Relaxed structures: Pb5S2SeTe2

Hydrostatic pressure was applied to Pb5S2SeTe2. The atoms and the lattice relaxed at each pressure.

Pb5S2SeTe2 (I4mm), at 0.5 GPa, relaxed in r2SCAN (VASP):
{"group": "I4mm", "cell": {"a": 4.407, "c": 31.737}, "sites": [["Pb", "2a", 0, 0, 0.1993], ["Pb", "2a", 0, 0, 0.4044], ["Pb", "2a", 0, 0, 0.6094], ["Pb", "2a", 0, 0, 0.8096], ["Pb", "2a", 0, 0, 0.9957], ["S", "2a", 0, 0, 0.6971], ["S", "2a", 0, 0, 0.8986], ["Se", "2a", 0, 0, 0.495], ["Te", "2a", 0, 0, 0.0943], ["Te", "2a", 0, 0, 0.2968]]}

Pb5S2SeTe2 (I4mm), at 0.5 GPa, relaxed in PBEsol (VASP):
{"group": "I4mm", "cell": {"a": 4.352, "c": 31.06}, "sites": [["Pb", "2a", 0, 0, 0.199], ["Pb", "2a", 0, 0, 0.4042], ["Pb", "2a", 0, 0, 0.609], ["Pb", "2a", 0, 0, 0.8065], ["Pb", "2a", 0, 0, 0.9943], ["S", "2a", 0, 0, 0.6992], ["S", "2a", 0, 0, 0.8982], ["Se", "2a", 0, 0, 0.4973], ["Te", "2a", 0, 0, 0.0945], ["Te", "2a", 0, 0, 0.2979]]}

Pb5S2SeTe2 (I4mm), at 1 GPa, relaxed in r2SCAN (VASP):
{"group": "I4mm", "cell": {"a": 4.395, "c": 31.52}, "sites": [["Pb", "2a", 0, 0, 0.1993], ["Pb", "2a", 0, 0, 0.4043], ["Pb", "2a", 0, 0, 0.6092], ["Pb", "2a", 0, 0, 0.8085], ["Pb", "2a", 0, 0, 0.9953], ["S", "2a", 0, 0, 0.6978], ["S", "2a", 0, 0, 0.8984], ["Se", "2a", 0, 0, 0.4957], ["Te", "2a", 0, 0, 0.0944], ["Te", "2a", 0, 0, 0.2972]]}

Pb5S2SeTe2 (I4mm), at 1 GPa, relaxed in PBEsol (VASP):
{"group": "I4mm", "cell": {"a": 4.34, "c": 30.865}, "sites": [["Pb", "2a", 0, 0, 0.1991], ["Pb", "2a", 0, 0, 0.4042], ["Pb", "2a", 0, 0, 0.6085], ["Pb", "2a", 0, 0, 0.8051], ["Pb", "2a", 0, 0, 0.9939], ["S", "2a", 0, 0, 0.6999], ["S", "2a", 0, 0, 0.898], ["Se", "2a", 0, 0, 0.4982], ["Te", "2a", 0, 0, 0.0946], ["Te", "2a", 0, 0, 0.2985]]}

Pb5S2SeTe2 (I4mm), at 1.5 GPa, relaxed in r2SCAN (VASP):
{"group": "I4mm", "cell": {"a": 4.382, "c": 31.326}, "sites": [["Pb", "2a", 0, 0, 0.1993], ["Pb", "2a", 0, 0, 0.4042], ["Pb", "2a", 0, 0, 0.6089], ["Pb", "2a", 0, 0, 0.8075], ["Pb", "2a", 0, 0, 0.995], ["S", "2a", 0, 0, 0.6984], ["S", "2a", 0, 0, 0.8982], ["Se", "2a", 0, 0, 0.4964], ["Te", "2a", 0, 0, 0.0946], ["Te", "2a", 0, 0, 0.2976]]}

Pb5S2SeTe2 (I4mm), at 1.5 GPa, relaxed in PBEsol (VASP):
{"group": "I4mm", "cell": {"a": 4.328, "c": 30.705}, "sites": [["Pb", "2a", 0, 0, 0.1991], ["Pb", "2a", 0, 0, 0.4042], ["Pb", "2a", 0, 0, 0.6082], ["Pb", "2a", 0, 0, 0.804], ["Pb", "2a", 0, 0, 0.9936], ["S", "2a", 0, 0, 0.7004], ["S", "2a", 0, 0, 0.8978], ["Se", "2a", 0, 0, 0.499], ["Te", "2a", 0, 0, 0.0947], ["Te", "2a", 0, 0, 0.299]]}

Pb5S2SeTe2 (I4mm), at 2 GPa, relaxed in r2SCAN (VASP):
{"group": "I4mm", "cell": {"a": 4.371, "c": 31.147}, "sites": [["Pb", "2a", 0, 0, 0.1993], ["Pb", "2a", 0, 0, 0.4042], ["Pb", "2a", 0, 0, 0.6086], ["Pb", "2a", 0, 0, 0.8064], ["Pb", "2a", 0, 0, 0.9947], ["S", "2a", 0, 0, 0.6989], ["S", "2a", 0, 0, 0.8981], ["Se", "2a", 0, 0, 0.4971], ["Te", "2a", 0, 0, 0.0947], ["Te", "2a", 0, 0, 0.2981]]}

Pb5S2SeTe2 (I4mm), at 2 GPa, relaxed in PBEsol (VASP):
{"group": "I4mm", "cell": {"a": 4.316, "c": 30.571}, "sites": [["Pb", "2a", 0, 0, 0.1992], ["Pb", "2a", 0, 0, 0.4043], ["Pb", "2a", 0, 0, 0.6077], ["Pb", "2a", 0, 0, 0.803], ["Pb", "2a", 0, 0, 0.9934], ["S", "2a", 0, 0, 0.7007], ["S", "2a", 0, 0, 0.8977], ["Se", "2a", 0, 0, 0.4997], ["Te", "2a", 0, 0, 0.0949], ["Te", "2a", 0, 0, 0.2994]]}
